Relaxed structures: Li2Te

In Li2Te, a fraction x of the Li atoms was replaced by Na. Every composition used one cell of 12 atoms with 8 of these sites, and the atoms and the lattice relaxed.

Na3Li5Te4 (P-43m), relaxed in r2SCAN (VASP):
{"group": "P-43m", "cell": {"a": 6.836}, "sites": [["Li", "1a", 0, 0, 0], ["Li", "1b", 0.5, 0.5, 0.5], ["Li", "3d", 0, 0, 0.5], ["Na", "3c", 0, 0.5, 0.5], ["Te", "4e", 0.2409, 0.2409, 0.2409]]}

NaLiTe (F-43m), relaxed in PBEsol (VASP):
{"group": "F-43m", "cell": {"a": 6.906}, "sites": [["Li", "4c", 0.25, 0.25, 0.25], ["Na", "4d", 0.25, 0.25, 0.75], ["Te", "4a", 0, 0, 0]]}

Na7LiTe4 (P-43m), relaxed in r2SCAN (VASP):
{"group": "P-43m", "cell": {"a": 7.2}, "sites": [["Li", "1a", 0, 0, 0], ["Na", "1b", 0.5, 0.5, 0.5], ["Na", "3c", 0, 0.5, 0.5], ["Na", "3d", 0, 0, 0.5], ["Te", "4e", 0.2434, 0.2434, 0.7566]]}
